Relaxed structures: Nb3C2

In Nb3C2, a fraction x of the Nb atoms was replaced by V. Every composition used one cell of 10 atoms with 6 of these sites, and the atoms and the lattice relaxed.

Nb3C2 (P4/mbm), relaxed in LDA (GPAW):
{"group": "P4/mbm", "cell": {"a": 6.083, "c": 3.122}, "sites": [["C", "4g", 0.1496, 0.3504, 0], ["Nb", "2a", 0, 0, 0], ["Nb", "4h", 0.1571, 0.6571, 0.5]]}

Nb3C2 (P4/mbm), relaxed in r2SCAN-L (VASP):
{"group": "P4/mbm", "cell": {"a": 6.193, "c": 3.177}, "sites": [["C", "4g", 0.1517, 0.3483, 0], ["Nb", "2a", 0, 0, 0], ["Nb", "4h", 0.1561, 0.6561, 0.5]]}

Nb3C2 (P4/mbm), relaxed in LAK (VASP):
{"group": "P4/mbm", "cell": {"a": 6.231, "c": 3.209}, "sites": [["C", "4g", 0.153, 0.347, 0], ["Nb", "2a", 0, 0, 0], ["Nb", "4h", 0.1557, 0.6557, 0.5]]}

Nb2VC2 (P4/mbm), relaxed in PBEsol (our DFT code):
{"group": "P4/mbm", "cell": {"a": 5.914, "c": 3.116}, "sites": [["C", "4g", 0.1507, 0.3493, 0], ["Nb", "4h", 0.1612, 0.6612, 0.5], ["V", "2a", 0, 0, 0]]}

Nb2VC2 (P4/mbm), relaxed in LDA (GPAW):
{"group": "P4/mbm", "cell": {"a": 5.87, "c": 3.09}, "sites": [["C", "4g", 0.1508, 0.3492, 0], ["Nb", "4h", 0.161, 0.661, 0.5], ["V", "2a", 0, 0, 0]]}

Nb2VC2 (P4/mbm), relaxed in r2SCAN-L (VASP):
{"group": "P4/mbm", "cell": {"a": 5.974, "c": 3.142}, "sites": [["C", "4g", 0.1533, 0.3467, 0], ["Nb", "4h", 0.1605, 0.6605, 0.5], ["V", "2a", 0, 0, 0]]}

Nb2VC2 (P4/mbm), relaxed in LAK (VASP):
{"group": "P4/mbm", "cell": {"a": 6.011, "c": 3.164}, "sites": [["C", "4g", 0.1547, 0.3453, 0], ["Nb", "4h", 0.1601, 0.6601, 0.5], ["V", "2a", 0, 0, 0]]}

Nb2VC2 (P4/mbm), relaxed in HSE06 (our DFT code):
{"group": "P4/mbm", "cell": {"a": 5.912, "c": 3.125}, "sites": [["C", "4g", 0.1514, 0.3486, 0], ["Nb", "4h", 0.1614, 0.6614, 0.5], ["V", "2a", 0, 0, 0]]}

Nb3V3C4 (Amm2), relaxed in PBEsol (our DFT code):
{"group": "Amm2", "cell": {"a": 3.001, "b": 8.438, "c": 8.358}, "sites": [["C", "2a", 0, 0, 0.3631], ["C", "2a", 0, 0, 0.6445], ["C", "4d", 0, 0.1522, 0.9989], ["Nb", "2b", 0.5, 0, 0.1482], ["Nb", "4d", 0, 0.2448, 0.7526], ["V", "2b", 0.5, 0, 0.8353], ["V", "4e", 0.5, 0.1472, 0.503]]}

Nb3V3C4 (Amm2), relaxed in LDA (GPAW):
{"group": "Amm2", "cell": {"a": 2.978, "b": 8.374, "c": 8.295}, "sites": [["C", "2a", 0, 0, 0.3625], ["C", "2a", 0, 0, 0.6446], ["C", "4d", 0, 0.1522, 0.999], ["Nb", "2b", 0.5, 0, 0.1485], ["Nb", "4d", 0, 0.2448, 0.7526], ["V", "2b", 0.5, 0, 0.8357], ["V", "4e", 0.5, 0.1473, 0.5027]]}

Nb3V3C4 (Amm2), relaxed in r2SCAN-L (VASP):
{"group": "Amm2", "cell": {"a": 3.036, "b": 8.523, "c": 8.441}, "sites": [["C", "2a", 0, 0, 0.3595], ["C", "2a", 0, 0, 0.6483], ["C", "4d", 0, 0.1555, 0.9996], ["Nb", "2b", 0.5, 0, 0.1454], ["Nb", "4d", 0, 0.2449, 0.7534], ["V", "2b", 0.5, 0, 0.8335], ["V", "4e", 0.5, 0.1455, 0.5036]]}

Nb3V3C4 (Amm2), relaxed in LAK (VASP):
{"group": "Amm2", "cell": {"a": 3.06, "b": 8.569, "c": 8.477}, "sites": [["C", "2a", 0, 0, 0.3596], ["C", "2a", 0, 0, 0.6481], ["C", "4d", 0, 0.1556, 0.9998], ["Nb", "2b", 0.5, 0, 0.1459], ["Nb", "4d", 0, 0.2443, 0.7529], ["V", "2b", 0.5, 0, 0.8361], ["V", "4e", 0.5, 0.1449, 0.5025]]}

Nb3V3C4 (Amm2), relaxed in HSE06 (our DFT code):
{"group": "Amm2", "cell": {"a": 3.017, "b": 8.436, "c": 8.365}, "sites": [["C", "2a", 0, 0, 0.3609], ["C", "2a", 0, 0, 0.646], ["C", "4d", 0, 0.1552, 0.0003], ["Nb", "2b", 0.5, 0, 0.1445], ["Nb", "4d", 0, 0.2443, 0.7536], ["V", "2b", 0.5, 0, 0.8328], ["V", "4e", 0.5, 0.1443, 0.504]]}

NbV5C4 (P4/m), relaxed in PBEsol (our DFT code):
{"group": "P4/m", "cell": {"a": 5.736, "c": 2.914}, "sites": [["C", "4j", 0.154, 0.3603, 0], ["Nb", "1a", 0, 0, 0], ["V", "1c", 0.5, 0.5, 0], ["V", "4k", 0.158, 0.6469, 0.5]]}

NbV5C4 (P4/m), relaxed in LDA (GPAW):
{"group": "P4/m", "cell": {"a": 5.695, "c": 2.894}, "sites": [["C", "4j", 0.1538, 0.3601, 0], ["Nb", "1a", 0, 0, 0], ["V", "1c", 0.5, 0.5, 0], ["V", "4k", 0.1582, 0.6471, 0.5]]}

NbV5C4 (P4/m), relaxed in r2SCAN-L (VASP):
{"group": "P4/m", "cell": {"a": 5.795, "c": 2.945}, "sites": [["C", "4j", 0.1574, 0.3569, 0], ["Nb", "1a", 0, 0, 0], ["V", "1c", 0.5, 0.5, 0], ["V", "4k", 0.157, 0.6446, 0.5]]}

NbV5C4 (P4/m), relaxed in LAK (VASP):
{"group": "P4/m", "cell": {"a": 5.826, "c": 2.966}, "sites": [["C", "4j", 0.1574, 0.3565, 0], ["Nb", "1a", 0, 0, 0], ["V", "1c", 0.5, 0.5, 0], ["V", "4k", 0.1551, 0.6436, 0.5]]}

NbV5C4 (P4/m), relaxed in HSE06 (our DFT code):
{"group": "P4/m", "cell": {"a": 5.728, "c": 2.923}, "sites": [["C", "4j", 0.1547, 0.3583, 0], ["Nb", "1a", 0, 0, 0], ["V", "1c", 0.5, 0.5, 0], ["V", "4k", 0.1558, 0.6439, 0.5]]}

V3C2 (P4/mbm), relaxed in PBEsol (our DFT code):
{"group": "P4/mbm", "cell": {"a": 5.586, "c": 2.896}, "sites": [["C", "4g", 0.1465, 0.3535, 0], ["V", "2a", 0, 0, 0], ["V", "4h", 0.1562, 0.6562, 0.5]]}

V3C2 (P4/mbm), relaxed in LDA (GPAW):
{"group": "P4/mbm", "cell": {"a": 5.548, "c": 2.878}, "sites": [["C", "4g", 0.1464, 0.3537, 0], ["V", "2a", 0, 0, 0], ["V", "4h", 0.1565, 0.6565, 0.5]]}

V3C2 (P4/mbm), relaxed in r2SCAN-L (VASP):
{"group": "P4/mbm", "cell": {"a": 5.648, "c": 2.923}, "sites": [["C", "4g", 0.1504, 0.3496, 0], ["V", "2a", 0, 0, 0], ["V", "4h", 0.1545, 0.6545, 0.5]]}

V3C2 (P4/mbm), relaxed in LAK (VASP):
{"group": "P4/mbm", "cell": {"a": 5.675, "c": 2.945}, "sites": [["C", "4g", 0.15, 0.35, 0], ["V", "2a", 0, 0, 0], ["V", "4h", 0.1539, 0.6539, 0.5]]}

V3C2 (P4/mbm), relaxed in HSE06 (our DFT code):
{"group": "P4/mbm", "cell": {"a": 5.573, "c": 2.901}, "sites": [["C", "4g", 0.1478, 0.3522, 0], ["V", "2a", 0, 0, 0], ["V", "4h", 0.1546, 0.6546, 0.5]]}
